Relaxed structures: Al5As3Sb2

In Al5As3Sb2, one Sb atom in 6 (site 1 of 2) was replaced by Sn, Te or Bi. All runs used one cell of 30 atoms, in which the atoms and the lattice relaxed.

Al5As3Sb2 (Cm), relaxed in r2SCAN (VASP):
{"group": "Cm", "cell": {"a": 13.761, "b": 4.156, "c": 10.191, "beta": 119.49}, "sites": [["Al", "2a", 0.1046, 0.5, 0.4013], ["Al", "2a", 0.1848, 0, 0.78], ["Al", "2a", 0.3126, 0.5, 0.2157], ["Al", "2a", 0.3991, 0, 0.5868], ["Al", "2a", 0.4986, 0.5, 0.017], ["As", "2a", 0.0075, 0, 0.2643], ["As", "2a", 0.0938, 0.5, 0.6369], ["As", "2a", 0.3011, 0.5, 0.4502], ["Sb", "2a", 0.2021, 0, 0.0518], ["Sb", "2a", 0.3959, 0, 0.8459]]}

Sn substituting for Sb (site 1 of 2) in Al5As3Sb2 (Cm), 1 in 6, relaxed in r2SCAN (VASP):
30
Lattice="-6.9127 -6.1514 -0.0101 -6.9127 6.1514 -0.0101 5.0144 0 -8.9453" pbc="T T T"
Al -1.999 -2.05 -8.779
Al -1.984 2.113 -8.747
Al -1.984 6.089 -8.747
Sb 0.621 -2.05 -8.514
Sb -6.273 0.001 -8.509
Sb 0.639 2.05 -8.499
Al -5.562 -2.05 -7.013
Al 1.349 -0.008 -7.013
Al -5.563 2.059 -7.023
As -3.127 -2.05 -6.592
As -10.038 0 -6.585
As -3.125 2.05 -6.574
Al -2.466 -4.097 -5.345
Al -2.466 -0.004 -5.345
Al -2.451 4.101 -5.345
As -6.912 2.057 -4.96
As -6.905 -2.05 -4.935
As 0.001 -0.006 -4.95
Al -6.239 -4.118 -3.719
Al -6.239 0.017 -3.719
Al -6.221 4.101 -3.696
As -3.821 -4.104 -3.266
As -3.821 0.003 -3.266
As -3.779 4.101 -3.268
Al -3.241 -2.05 -1.984
Al -10.171 0.004 -1.988
Al -3.258 2.047 -1.978
Sn -7.597 4.101 -1.46
Sb -7.582 -4.141 -1.399
Sb -7.582 0.04 -1.399

Sn substituting for Sb (site 1 of 2) in Al5As3Sb2 (Cm), 1 in 6, relaxed in PBEsol (VASP):
30
Lattice="-6.9098 -6.1457 -0.0107 -6.9098 6.1457 -0.0107 5.0115 0 -8.9372" pbc="T T T"
Al -2.002 -2.049 -8.776
Al -1.987 2.116 -8.743
Al -1.987 6.078 -8.743
Sb 0.618 -2.049 -8.511
Sb -6.274 0.002 -8.506
Sb 0.635 2.047 -8.495
Al -5.563 -2.049 -7.01
Al 1.348 -0.009 -7.009
Al -5.562 2.057 -7.02
As -3.129 -2.049 -6.587
As -10.036 0.001 -6.577
As -3.126 2.047 -6.566
Al -2.464 -4.091 -5.339
Al -2.464 -0.006 -5.339
Al -2.446 4.097 -5.342
As -6.911 2.057 -4.955
As -6.903 -2.049 -4.93
As -0.002 -0.009 -4.945
Al -6.238 -4.115 -3.714
Al -6.238 0.018 -3.714
Al -6.215 4.097 -3.693
As -3.819 -4.1 -3.262
As -3.819 0.002 -3.262
As -3.775 4.097 -3.265
Al -3.237 -2.049 -1.982
Al -10.163 0.004 -1.985
Al -3.253 2.044 -1.974
Sn -7.592 4.097 -1.46
Sb -7.576 -4.139 -1.397
Sb -7.576 0.042 -1.397

Te substituting for Sb (site 1 of 2) in Al5As3Sb2 (Cm), 1 in 6, relaxed in r2SCAN (VASP):
30
Lattice="-6.8671 -6.2484 0.0218 -6.8671 6.2484 0.0218 5.0224 0 -8.8596" pbc="T T T"
Al -1.948 -2.083 -8.684
Al -1.937 -6.188 -8.645
Al -1.937 2.022 -8.645
Sb 0.683 -2.083 -8.381
Sb -6.188 -0.013 -8.367
Sb 0.679 2.096 -8.389
Al -5.497 -2.083 -6.9
Al 1.355 0.002 -6.934
Al -5.512 2.08 -6.912
As -3.061 -2.083 -6.495
As -9.946 -0.009 -6.467
As -3.079 2.092 -6.489
Al -2.419 -4.165 -5.3
Al -2.419 0 -5.3
Al -2.426 4.166 -5.278
As 0.027 0.015 -4.85
As -6.842 -2.083 -4.833
As -6.84 2.068 -4.829
Al -6.139 4.166 -3.735
Al -6.168 -4.15 -3.633
Al -6.168 -0.015 -3.633
As -3.736 -4.169 -3.204
As -3.736 0.004 -3.204
As -3.754 4.166 -3.182
Al -3.318 -2.083 -1.957
Al -10.102 0.004 -1.92
Al -3.235 2.079 -1.942
Sb -7.527 -4.163 -1.349
Sb -7.527 -0.002 -1.349
Te -7.525 4.166 -1.344

Te substituting for Sb (site 1 of 2) in Al5As3Sb2 (Cm), 1 in 6, relaxed in PBEsol (VASP):
30
Lattice="-6.8669 -6.2501 0.0232 -6.8669 6.2501 0.0232 5.0241 0 -8.8524" pbc="T T T"
Al -1.946 -2.083 -8.676
Al -1.937 -6.19 -8.638
Al -1.937 2.024 -8.638
Sb 0.684 -2.083 -8.374
Sb -6.187 -0.015 -8.359
Sb 0.68 2.098 -8.382
Al -5.495 -2.083 -6.891
Al 1.352 0.004 -6.928
Al -5.515 2.08 -6.904
As -3.059 -2.083 -6.487
As -9.949 -0.012 -6.457
As -3.083 2.095 -6.48
Al -2.416 -4.169 -5.301
Al -2.416 0.002 -5.301
Al -2.425 4.167 -5.271
As -6.842 -2.083 -4.825
As 0.026 0.018 -4.842
As -6.841 2.065 -4.819
Al -6.139 4.167 -3.727
Al -6.164 -4.15 -3.628
Al -6.164 -0.017 -3.628
As -3.73 -4.172 -3.203
As -3.73 0.005 -3.203
As -3.75 4.167 -3.175
Al -3.314 -2.083 -1.953
Al -10.102 0.005 -1.915
Al -3.235 2.079 -1.939
Sb -7.526 -4.164 -1.349
Sb -7.526 -0.003 -1.349
Te -7.524 4.167 -1.343

Bi substituting for Sb (site 1 of 2) in Al5As3Sb2 (Cm), 1 in 6, relaxed in r2SCAN (VASP):
30
Lattice="-6.8909 -6.2447 0.005 -6.8909 6.2447 0.005 5.018 0 -8.8914" pbc="T T T"
Al -1.967 -6.21 -8.709
Al -1.984 -2.082 -8.734
Al -1.967 2.047 -8.709
Sb 0.644 -2.082 -8.421
Sb -6.229 0.002 -8.423
Sb 0.662 2.08 -8.428
Al -5.54 -2.082 -6.966
Al 1.36 0.002 -6.977
Al -5.531 2.08 -6.972
As -3.101 -2.082 -6.536
As -9.984 0.004 -6.518
As -3.093 2.078 -6.523
Al -2.45 -4.157 -5.313
Al -2.45 -0.006 -5.313
Al -2.433 4.163 -5.319
As -6.869 -2.082 -4.881
As 0.016 0.002 -4.9
As -6.875 2.079 -4.895
Al -6.213 -4.169 -3.671
Al -6.213 0.005 -3.671
Al -6.186 4.163 -3.709
As -3.787 -4.166 -3.225
As -3.787 0.003 -3.225
As -3.765 4.163 -3.23
Al -3.283 -2.082 -1.956
Al -3.242 2.082 -1.954
Al -10.133 0 -1.949
Sb -7.554 -4.158 -1.365
Sb -7.554 -0.006 -1.365
Bi -7.548 4.163 -1.365

Bi substituting for Sb (site 1 of 2) in Al5As3Sb2 (Cm), 1 in 6, relaxed in PBEsol (VASP):
30
Lattice="-6.8861 -6.2431 0.0053 -6.8861 6.2431 0.0053 5.0149 0 -8.8852" pbc="T T T"
Al -1.967 -6.207 -8.701
Al -1.985 -2.081 -8.728
Al -1.967 2.045 -8.701
Sb 0.642 -2.081 -8.416
Sb -6.224 0.001 -8.419
Sb 0.662 2.08 -8.424
Al -5.538 -2.081 -6.962
Al 1.359 0.002 -6.974
Al -5.527 2.079 -6.969
As -3.1 -2.081 -6.529
As -9.978 0.004 -6.507
As -3.091 2.077 -6.513
Al -2.446 -4.155 -5.31
Al -2.446 -0.007 -5.31
Al -2.428 4.162 -5.315
As -6.863 -2.081 -4.874
As 0.015 0.003 -4.897
As -6.871 2.078 -4.892
Al -6.208 -4.168 -3.668
Al -6.208 0.006 -3.668
Al -6.18 4.162 -3.709
As -3.783 -4.166 -3.221
As -3.783 0.003 -3.221
As -3.76 4.162 -3.228
Al -3.283 -2.081 -1.952
Al -3.24 2.081 -1.953
Al -10.126 0 -1.947
Sb -7.547 -4.156 -1.365
Sb -7.547 -0.006 -1.365
Bi -7.541 4.162 -1.365
